ZrNiAgSi2 (I-4m2)

This crystal was derived from ZrNiCuSi2 (I-4m2) by replacing Cu by Ag.

We optimised the atoms and lattice with plane-wave r2SCAN in our DFT code, keeping the symmetry. For comparison we relaxed it with the hybrid HSE06 (our DFT code) and PBEsol (our DFT code).

Computing times, on virtual CPUs of a shared AMD EPYC server
Method | k-points | One run
r2SCAN (our DFT code) | 10×10×10 | 56 s on 1 CPU
PBEsol (our DFT code) | 10×10×10 | 31 s on 1 CPU
TM (VASP) | 10×10×10 | not given
r2SCAN+rVV10 (our DFT code) | 10×10×10 | 27 s on 1 CPU
HSE06 (our DFT code) | 8×8×8 | 44 s on 4 CPUs
One run is the wall time to compute the 5-atom cell from scratch, at fixed geometry with those k-points, plus any analysis of its bands, orbitals and charges, which differs between methods.

The properties listed below are for a state with no moment on Ni. HSE06 tends to make a metal's bands too wide and its moments too large, so a GGA is often nearer to measurement. The density of states is a broadened average over interpolated bands, and can be 20% or more from the value at the Fermi level itself.

data_ZrNiAgSi2
_symmetry_space_group_name_H-M 'I-4m2'
_symmetry_Int_Tables_number 119
_cell_length_a 3.821
_cell_length_b 3.821
_cell_length_c 10.405
_cell_angle_alpha 90
_cell_angle_beta 90
_cell_angle_gamma 90
loop_
_atom_site_label
_atom_site_fract_x
_atom_site_fract_y
_atom_site_fract_z
Si1 0 0 0.3904
Ni1 0.5 0 0.25
Ag1 0 0.5 0.25
Zr1 0 0 0

Property | Method and value
Formation energy (eV/atom) | r2SCAN gives −0.438, HSE06 gives −0.466, PBEsol gives −0.520
Volume per atom (Å³) | r2SCAN gives 15.19, HSE06 gives 15.15, PBEsol gives 14.94
Bulk modulus (GPa) | r2SCAN gives 156, HSE06 gives 157, PBEsol gives 161
Density of states at E_F (states/eV per atom) | r2SCAN gives 0.31, HSE06 gives 0.24, PBEsol gives 0.33
Shear modulus (GPa) | r2SCAN gives 71, HSE06 gives 73, PBEsol gives 70
Debye temperature from elasticity (K) | r2SCAN gives 431, HSE06 gives 437, PBEsol gives 428

It has no band gap in r2SCAN, and the states at the Fermi level are mainly Zr d and Ni d. It has none in HSE06 either.

At 0 K, PBEsol finds no imaginary vibration at the zone centre, though the machine-learned potential SevenNet-0 finds almost no stiffness against one strain.